Relaxed structures: MgLaY

In MgLaY, one Mg atom in 9 was replaced by Ca, Cd or In. All runs used one cell of 27 atoms, in which the atoms and the lattice relaxed.

MgLaY (I4mm), relaxed in PBEsol:
{"group": "I4mm", "cell": {"a": 3.743, "c": 12.841}, "sites": [["La", "2a", 0, 0, 0.9989], ["Mg", "2a", 0, 0, 0.6653], ["Y", "2a", 0, 0, 0.3134]]}

MgLaY (I4mm), relaxed in HSE06:
{"group": "I4mm", "cell": {"a": 3.863, "c": 12.884}, "sites": [["La", "2a", 0, 0, 0.0038], ["Mg", "2a", 0, 0, 0.6668], ["Y", "2a", 0, 0, 0.307]]}

Ca substituting for Mg in MgLaY (I4mm), 1 in 9, relaxed in r2SCAN:
{"group": "I4mm", "cell": {"a": 11.607, "c": 12.932}, "sites": [["Ca", "2a", 0, 0, 0.01], ["La", "2a", 0, 0, 0.6847], ["La", "8c", 0.182, 0.182, 0.1594], ["La", "8d", 0, 0.3264, 0.6712], ["Mg", "8c", 0.1494, 0.1494, 0.4975], ["Mg", "8d", 0, 0.3407, 0.0007], ["Y", "2a", 0, 0, 0.3261], ["Y", "8c", 0.1791, 0.1791, 0.8641], ["Y", "8d", 0, 0.3291, 0.3522]]}

Ca substituting for Mg in MgLaY (I4mm), 1 in 9, relaxed in PBEsol:
{"group": "I4mm", "cell": {"a": 11.3, "c": 12.877}, "sites": [["Ca", "2a", 0, 0, 0.0076], ["La", "2a", 0, 0, 0.6903], ["La", "8c", 0.1812, 0.1812, 0.1587], ["La", "8d", 0, 0.3253, 0.6742], ["Mg", "8c", 0.1484, 0.1484, 0.4997], ["Mg", "8d", 0, 0.3444, 0.0018], ["Y", "2a", 0, 0, 0.3222], ["Y", "8c", 0.1798, 0.1798, 0.8632], ["Y", "8d", 0, 0.3279, 0.3476]]}

Ca substituting for Mg in MgLaY (I4mm), 1 in 9, relaxed in HSE06:
{"group": "I4mm", "cell": {"a": 11.689, "c": 12.887}, "sites": [["Ca", "2a", 0, 0, 0.0038], ["La", "2a", 0, 0, 0.6732], ["La", "8c", 0.1774, 0.1774, 0.161], ["La", "8d", 0, 0.3301, 0.6673], ["Mg", "8c", 0.1565, 0.1565, 0.5003], ["Mg", "8d", 0, 0.3358, 0.9995], ["Y", "2a", 0, 0, 0.3427], ["Y", "8c", 0.1779, 0.1779, 0.8598], ["Y", "8d", 0, 0.3291, 0.3574]]}

Cd substituting for Mg in MgLaY (I4mm), 1 in 9, relaxed in r2SCAN:
{"group": "I4mm", "cell": {"a": 11.508, "c": 12.897}, "sites": [["Cd", "2a", 0, 0, 0.9901], ["La", "2a", 0, 0, 0.6642], ["La", "8c", 0.1615, 0.1615, 0.1639], ["La", "8d", 0, 0.3341, 0.6665], ["Mg", "8c", 0.1697, 0.1697, 0.5023], ["Mg", "8d", 0, 0.3358, 0.9991], ["Y", "2a", 0, 0, 0.3657], ["Y", "8c", 0.1654, 0.1654, 0.8563], ["Y", "8d", 0, 0.3322, 0.3571]]}

Cd substituting for Mg in MgLaY (I4mm), 1 in 9, relaxed in PBEsol:
{"group": "I4mm", "cell": {"a": 11.2, "c": 12.857}, "sites": [["Cd", "2a", 0, 0, 0.9933], ["La", "2a", 0, 0, 0.665], ["La", "8c", 0.162, 0.162, 0.1673], ["La", "8d", 0, 0.3348, 0.6679], ["Mg", "8c", 0.1701, 0.1701, 0.5033], ["Mg", "8d", 0, 0.3339, 0.0009], ["Y", "2a", 0, 0, 0.362], ["Y", "8c", 0.1651, 0.1651, 0.852], ["Y", "8d", 0, 0.3332, 0.3538]]}

Cd substituting for Mg in MgLaY (I4mm), 1 in 9, relaxed in HSE06:
{"group": "I4mm", "cell": {"a": 11.562, "c": 12.908}, "sites": [["Cd", "2a", 0, 0, 0.9898], ["La", "2a", 0, 0, 0.6647], ["La", "8c", 0.1626, 0.1626, 0.1617], ["La", "8d", 0, 0.3341, 0.6631], ["Mg", "8c", 0.1684, 0.1684, 0.5024], ["Mg", "8d", 0, 0.3354, 0.9989], ["Y", "2a", 0, 0, 0.3667], ["Y", "8c", 0.1664, 0.1664, 0.8589], ["Y", "8d", 0, 0.3323, 0.3598]]}

In substituting for Mg in MgLaY (I4mm), 1 in 9, relaxed in r2SCAN:
{"group": "I4mm", "cell": {"a": 11.448, "c": 13.065}, "sites": [["In", "2a", 0, 0, 0.99], ["La", "2a", 0, 0, 0.6615], ["La", "8c", 0.1584, 0.1584, 0.1658], ["La", "8d", 0, 0.3378, 0.6654], ["Mg", "8c", 0.1734, 0.1734, 0.5038], ["Mg", "8d", 0, 0.3307, 0.9983], ["Y", "2a", 0, 0, 0.3718], ["Y", "8c", 0.165, 0.165, 0.8513], ["Y", "8d", 0, 0.3338, 0.3597]]}

In substituting for Mg in MgLaY (I4mm), 1 in 9, relaxed in PBEsol:
{"group": "I4mm", "cell": {"a": 11.02, "c": 13.27}, "sites": [["In", "2a", 0, 0, 0.9955], ["La", "2a", 0, 0, 0.6517], ["La", "8c", 0.1575, 0.1575, 0.1748], ["La", "8d", 0, 0.3411, 0.6647], ["Mg", "8c", 0.1797, 0.1797, 0.504], ["Mg", "8d", 0, 0.3199, 0.0008], ["Y", "2a", 0, 0, 0.374], ["Y", "8c", 0.163, 0.163, 0.8421], ["Y", "8d", 0, 0.3379, 0.3585]]}

In substituting for Mg in MgLaY (I4mm), 1 in 9, relaxed in HSE06:
{"group": "I4mm", "cell": {"a": 11.518, "c": 13.045}, "sites": [["In", "2a", 0, 0, 0.9918], ["La", "2a", 0, 0, 0.6633], ["La", "8c", 0.1603, 0.1603, 0.1621], ["La", "8d", 0, 0.3362, 0.6628], ["Mg", "8c", 0.1706, 0.1706, 0.5031], ["Mg", "8d", 0, 0.3336, 0.9983], ["Y", "2a", 0, 0, 0.3704], ["Y", "8c", 0.1655, 0.1655, 0.8565], ["Y", "8d", 0, 0.3331, 0.3611]]}
